Relaxed structures: LaOBiS2

Sheets with different numbers of (001) layers were taken from layered LaOBiS2, stacked as in the bulk. Each sheet stands free in vacuum, and its atoms and in-plane lattice relaxed.

A sheet of LaOBiS2 (P4/nmm), 1 layer, relaxed in PBE+D3(BJ) (VASP):
10
Lattice="4.011 0 0 0 4.011 0 0 0 23.9346" pbc="T T F"
S 0 2.005 6.503
Bi 2.005 0 6.823
S 2.005 0 9.305
La 0 2.005 10.706
O 0 0 11.967
O 2.005 2.005 11.967
La 2.005 0 13.229
S 0 2.005 14.629
Bi 0 2.005 17.111
S 2.005 0 17.432

A sheet of LaOBiS2 (P4/nmm), 2 layers, relaxed in PBE+D3(BJ) (VASP):
20
Lattice="4.0146 0 0 0 4.0146 0 0 0 37.8419" pbc="T T F"
S 0 2.007 6.504
Bi 2.007 0 6.819
S 2.007 0 9.3
La 0 2.007 10.698
O 0 0 11.957
O 2.007 2.007 11.957
La 2.007 0 13.216
S 0 2.007 14.627
Bi 0 2.007 17.128
S 2.007 0 17.435
S 0 2.007 20.407
Bi 2.007 0 20.714
S 2.007 0 23.215
La 0 2.007 24.626
O 0 0 25.885
O 2.007 2.007 25.885
La 2.007 0 27.144
S 0 2.007 28.541
Bi 0 2.007 31.023
S 2.007 0 31.338
